Relaxed structures: Na5Cl4Br

Films of Na5Cl4Br with (010) faces were cut to different thicknesses. Each has the bulk's composition, and bare surfaces. Indices refer to the conventional cell of the ordered crystal (C2/m). On the cubic axes of the simpler crystal in which Cl and Br aren't told apart, (010) is of the type {110}. The in-plane lattice was held at the bulk's, and all atoms relaxed.

Na5Cl4Br (C2/m), relaxed in PBEsol:
{"group": "C2/m", "cell": {"a": 13.294, "b": 4.008, "c": 9.824, "beta": 119.48}, "sites": [["Br", "2c", 0, 0, 0.5], ["Cl", "4i", 0.0994, 0.5, 0.9017], ["Cl", "4i", 0.2004, 0, 0.2969], ["Na", "2a", 0, 0, 0], ["Na", "4i", 0.1049, 0.5, 0.3943], ["Na", "4i", 0.203, 0, 0.8073]]}

Na5Cl4Br (C2/m), relaxed in r2SCAN:
{"group": "C2/m", "cell": {"a": 13.314, "b": 4.015, "c": 9.838, "beta": 119.47}, "sites": [["Br", "2c", 0, 0, 0.5], ["Cl", "4i", 0.0995, 0.5, 0.9019], ["Cl", "4i", 0.2002, 0, 0.2969], ["Na", "2a", 0, 0, 0], ["Na", "4i", 0.1048, 0.5, 0.3943], ["Na", "4i", 0.203, 0, 0.8072]]}

The (010) surface of Na5Cl4Br (C2/m), 4.0 Å film, relaxed in HSE06:
20
Lattice="12.1455 -0.0006 0 -2.7068 9.5419 0 0 0 15.0042" pbc="T T F"
Br 6.073 0 6.143
Cl 0.627 1.955 6.536
Cl 7.445 3.875 6.548
Cl 1.994 5.666 6.548
Cl 8.811 7.586 6.536
Na 3.282 1.001 6.721
Na 6.157 8.541 6.721
Na 4.719 4.771 6.825
Na 10.102 2.895 6.898
Na -0.663 6.646 6.898
Na 6.763 1.875 8.106
Na 2.676 7.666 8.106
Na 0 0 8.18
Na 1.438 3.77 8.283
Na 8.001 5.771 8.283
Cl 9.42 0.895 8.456
Cl 4.092 2.816 8.468
Cl 5.347 6.726 8.468
Cl 0.019 8.646 8.456
Br -1.353 4.771 8.862

The (010) surface of Na5Cl4Br (C2/m), 4.0 Å film, relaxed in PBEsol:
20
Lattice="12.0297 -0.0002 0 -2.6807 9.4514 0 0 0 15.0042" pbc="T T F"
Br 6.015 0 6.149
Cl 0.619 1.938 6.535
Cl 7.372 3.839 6.543
Cl 1.977 5.612 6.543
Cl 8.73 7.513 6.535
Na 3.25 0.99 6.71
Na 6.099 8.461 6.71
Na 4.674 4.726 6.809
Na 10.005 2.869 6.882
Na -0.656 6.583 6.882
Na 6.7 1.857 8.122
Na 2.649 7.594 8.122
Na 0 0 8.195
Na 1.424 3.735 8.294
Na 7.925 5.716 8.294
Cl 9.332 0.886 8.461
Cl 4.055 2.788 8.469
Cl 5.294 6.664 8.469
Cl 0.017 8.565 8.461
Br -1.34 4.726 8.855

The (010) surface of Na5Cl4Br (C2/m), 4.0 Å film, relaxed in r2SCAN:
20
Lattice="12.0489 -0.0003 0 -2.685 9.465 0 0 0 15.0042" pbc="T T F"
Br 6.024 0 6.15
Cl 0.62 1.938 6.536
Cl 7.384 3.845 6.546
Cl 1.98 5.619 6.546
Cl 8.743 7.527 6.536
Na 3.255 0.993 6.701
Na 6.109 8.471 6.701
Na 4.682 4.732 6.797
Na 10.021 2.871 6.873
Na -0.657 6.593 6.873
Na 6.71 1.861 8.132
Na 2.654 7.604 8.132
Na 0 0 8.207
Na 1.427 3.739 8.303
Na 7.937 5.726 8.303
Cl 9.347 0.887 8.459
Cl 4.062 2.794 8.468
Cl 5.302 6.671 8.468
Cl 0.017 8.578 8.459
Br -1.343 4.732 8.855

The (010) surface of Na5Cl4Br (C2/m), 6.0 Å film, relaxed in HSE06:
30
Lattice="12.1455 -0.0006 0 -2.7068 9.5419 0 0 0 17.0084" pbc="T T F"
Br 6.073 0 6.356
Cl 0.64 1.895 6.532
Cl 7.392 3.844 6.538
Cl 2.046 5.697 6.538
Cl 8.798 7.647 6.532
Na 10.053 2.797 6.611
Na -0.614 6.744 6.611
Na 3.267 1.009 6.658
Na 4.719 4.771 6.666
Na 6.172 8.532 6.658
Na 0 0 8.504
Cl 9.432 0.929 8.504
Na 6.754 1.96 8.504
Cl 4.04 2.862 8.504
Na 1.379 3.794 8.504
Br -1.353 4.771 8.504
Na 8.06 5.747 8.504
Cl 5.399 6.679 8.504
Na 2.685 7.581 8.504
Cl 0.007 8.612 8.504
Na 4.719 4.771 10.342
Na 3.267 1.009 10.351
Na 10.053 2.797 10.398
Na -0.614 6.744 10.398
Na 6.172 8.532 10.351
Cl 0.64 1.895 10.476
Cl 7.392 3.844 10.47
Cl 2.046 5.697 10.47
Cl 8.798 7.647 10.476
Br 6.073 0 10.652

The (010) surface of Na5Cl4Br (C2/m), 6.0 Å film, relaxed in PBEsol:
30
Lattice="12.0297 -0.0002 0 -2.6807 9.4514 0 0 0 17.0084" pbc="T T F"
Br 6.015 0 6.371
Cl 0.628 1.881 6.545
Cl 7.322 3.808 6.549
Cl 2.027 5.643 6.549
Cl 8.721 7.571 6.545
Na 9.955 2.771 6.613
Na -0.606 6.681 6.613
Na 3.236 1 6.66
Na 4.674 4.726 6.669
Na 6.113 8.451 6.66
Na 0 0 8.504
Cl 9.341 0.918 8.504
Na 6.69 1.939 8.504
Cl 4.005 2.834 8.504
Na 1.367 3.757 8.504
Br -1.34 4.726 8.504
Na 7.982 5.694 8.504
Cl 5.344 6.617 8.504
Na 2.659 7.512 8.504
Cl 0.008 8.533 8.504
Na 3.236 1 10.348
Na 4.674 4.726 10.339
Na 6.113 8.451 10.348
Na 9.955 2.771 10.395
Na -0.606 6.681 10.395
Cl 0.628 1.881 10.464
Cl 7.322 3.808 10.459
Cl 2.027 5.643 10.459
Cl 8.721 7.571 10.464
Br 6.015 0 10.637

The (010) surface of Na5Cl4Br (C2/m), 6.0 Å film, relaxed in r2SCAN:
30
Lattice="12.0489 -0.0003 0 -2.685 9.465 0 0 0 17.0084" pbc="T T F"
Br 6.024 0 6.364
Cl 0.631 1.881 6.541
Cl 7.335 3.816 6.546
Cl 2.029 5.649 6.546
Cl 8.733 7.584 6.541
Na 9.974 2.774 6.607
Na -0.61 6.69 6.607
Na 3.243 1.001 6.655
Na 4.682 4.732 6.664
Na 6.12 8.464 6.655
Na 0 0 8.504
Cl 9.357 0.92 8.504
Na 6.702 1.944 8.504
Cl 4.011 2.839 8.504
Na 1.369 3.761 8.504
Br -1.343 4.732 8.504
Na 7.995 5.704 8.504
Cl 5.353 6.626 8.504
Na 2.662 7.521 8.504
Cl 0.007 8.544 8.504
Na 4.682 4.732 10.345
Na 3.243 1.001 10.353
Na 9.974 2.774 10.402
Na -0.61 6.69 10.402
Na 6.12 8.464 10.353
Cl 0.631 1.881 10.467
Cl 7.335 3.816 10.462
Cl 2.029 5.649 10.462
Cl 8.733 7.584 10.467
Br 6.024 0 10.644

The (010) surface of Na5Cl4Br (C2/m), 8.0 Å film, relaxed in HSE06:
40
Lattice="12.1455 -0.0006 0 -2.7068 9.5419 0 0 0 19.0126" pbc="T T F"
Br 6.073 0 6.275
Cl 0.653 1.894 6.512
Cl 7.413 3.857 6.487
Cl 2.025 5.685 6.487
Cl 8.786 7.648 6.512
Na 3.288 0.995 6.728
Na 10.085 2.803 6.667
Na 4.719 4.771 6.705
Na -0.647 6.739 6.667
Na 6.151 8.547 6.728
Na 6.769 1.97 8.313
Na 1.393 3.79 8.35
Na 8.046 5.751 8.35
Na 2.67 7.572 8.313
Na 0 0 8.375
Cl 9.448 0.941 8.51
Cl 4.047 2.876 8.508
Cl 5.391 6.666 8.508
Cl -0.009 8.6 8.51
Br -1.353 4.771 8.559
Br 6.073 0 10.453
Cl 0.672 1.895 10.505
Cl 7.417 3.829 10.502
Cl 2.022 5.712 10.502
Cl 8.767 7.646 10.505
Na 4.719 4.771 10.638
Na 3.326 0.98 10.663
Na 10.096 2.801 10.699
Na -0.657 6.741 10.699
Na 6.112 8.561 10.663
Na 0 0 12.307
Na 6.779 1.967 12.345
Na 1.432 3.776 12.285
Na 8.007 5.765 12.285
Na 2.659 7.574 12.345
Cl 9.452 0.913 12.525
Cl 4.067 2.877 12.501
Cl 5.372 6.664 12.501
Cl -0.013 8.628 12.525
Br -1.353 4.771 12.737

The (010) surface of Na5Cl4Br (C2/m), 8.0 Å film, relaxed in PBEsol:
40
Lattice="12.0297 -0.0002 0 -2.6807 9.4514 0 0 0 19.0126" pbc="T T F"
Br 6.015 0 6.305
Cl 0.641 1.877 6.533
Cl 7.344 3.824 6.504
Cl 2.005 5.627 6.504
Cl 8.708 7.574 6.533
Na 3.256 0.986 6.742
Na 9.986 2.778 6.679
Na 4.674 4.726 6.716
Na -0.637 6.673 6.679
Na 6.093 8.466 6.742
Na 6.707 1.955 8.334
Na 2.642 7.496 8.334
Na 0 0 8.397
Na 1.38 3.753 8.374
Na 7.969 5.698 8.374
Cl 9.357 0.933 8.532
Cl 4.012 2.848 8.528
Cl 5.337 6.604 8.528
Cl -0.008 8.518 8.532
Br -1.34 4.726 8.576
Br 6.015 0 10.437
Cl 0.662 1.878 10.485
Cl 7.348 3.793 10.481
Cl 2.001 5.659 10.481
Cl 8.687 7.573 10.485
Na 3.294 0.972 10.639
Na 4.674 4.726 10.616
Na 6.055 8.479 10.639
Na 9.998 2.77 10.678
Na -0.649 6.681 10.678
Na 0 0 12.296
Na 6.718 1.947 12.333
Na 1.418 3.74 12.27
Na 7.931 5.711 12.27
Na 2.631 7.504 12.333
Cl 9.36 0.901 12.509
Cl 4.033 2.848 12.48
Cl 5.316 6.603 12.48
Cl -0.011 8.55 12.509
Br -1.34 4.726 12.707

The (010) surface of Na5Cl4Br (C2/m), 8.0 Å film, relaxed in r2SCAN:
40
Lattice="12.0489 -0.0003 0 -2.685 9.465 0 0 0 19.0126" pbc="T T F"
Br 6.024 0 6.299
Cl 0.644 1.878 6.531
Cl 7.354 3.83 6.505
Cl 2.01 5.635 6.505
Cl 8.72 7.586 6.531
Na 3.261 0.988 6.731
Na 10.002 2.78 6.666
Na 4.682 4.732 6.707
Na -0.638 6.685 6.666
Na 6.102 8.477 6.731
Na 6.717 1.957 8.343
Na 2.647 7.508 8.343
Na 0 0 8.403
Na 1.382 3.758 8.381
Na 7.982 5.707 8.381
Cl 9.372 0.933 8.528
Cl 4.018 2.852 8.526
Cl 5.346 6.613 8.526
Cl -0.008 8.532 8.528
Br -1.343 4.732 8.565
Br 6.024 0 10.447
Cl 0.664 1.881 10.487
Cl 7.359 3.799 10.484
Cl 2.005 5.666 10.484
Cl 8.7 7.584 10.487
Na 3.3 0.975 10.632
Na 4.682 4.732 10.609
Na 6.064 8.49 10.632
Na 10.014 2.775 10.67
Na -0.65 6.69 10.67
Na 0 0 12.306
Na 6.729 1.953 12.347
Na 1.421 3.744 12.282
Na 7.943 5.72 12.282
Na 2.635 7.512 12.347
Cl 9.377 0.902 12.507
Cl 4.038 2.854 12.482
Cl 5.326 6.611 12.482
Cl -0.013 8.563 12.507
Br -1.343 4.732 12.714
